GeHf2N4 (Pm)

This crystal was built from GeSi2N4 (Pm; itself made from Si3N4 by substitution) by replacing Si by Hf.

Method
Structure relaxed by PBEsol in our DFT code. Also run on that structure: the hybrid HSE06@PBE (GPAW) and r2SCAN (our DFT code). Relaxed separately: the machine-learned potential PET-OMat-S.

Computing times, on virtual CPUs of a shared Intel Xeon (Granite Rapids) server
Method | k-points | One run
PBEsol (our DFT code) | 4×8×4 | 3.4 min on 2 CPUs
r2SCAN (our DFT code) | 4×8×4 | 6.5 min on 1 CPU
HSE06@PBE (GPAW) | 2×4×2 | not given
PET-OMat-S | n/a | under 1 s on 1 CPU
One run is the wall time to compute the 14-atom cell from scratch, at fixed geometry with those k-points, plus any analysis of its bands, orbitals and charges, which differs between methods.

Structure
The crystal is monoclinic (Pm). Its primitive cell in fractional coordinates:
a, b, c = 8.075, 3.353, 8.509 Å; α, β, γ = 90°, 116.9°, 90°
N 0.2973 0 0.6747
N 0.7155 0.5 0.3374
N 0.3167 0 0.0153
N 0.0054 0.5 0.7327
N 0.3935 0.5 0.3676
N 0.6363 0 0.6654
N 0.618 0.5 0.9649
N 0.0178 0 0.2676
Hf 0.7151 0.5 0.5775
Hf 0.4418 0.5 0.1473
Hf 0.2953 0 0.432
Hf 0.8635 0.5 0.2068
Ge 0.1395 0 0.7794
Ge 0.5444 0 0.8314

Ge has 4 N at 1.83 to 1.96 Å.

Properties
Band gap (eV): PBEsol gives 1.34, HSE06@PBE gives 2.47, r2SCAN gives 1.73
Formation energy (eV/atom): PBEsol gives −1.014, PET-OMat-S gives −1.030
Volume per atom (Å³): PBEsol gives 14.68, PET-OMat-S gives 15.13
Harmonic-mean electron mass (m_e): PBEsol gives 0.413, r2SCAN gives 0.415

In PBEsol the gap is nearly direct; the valence edge is mainly N p.

Stability
At 0 K, PET-OMat-S finds it unstable, with imaginary vibration at the zone centre (down to 124i cm⁻¹).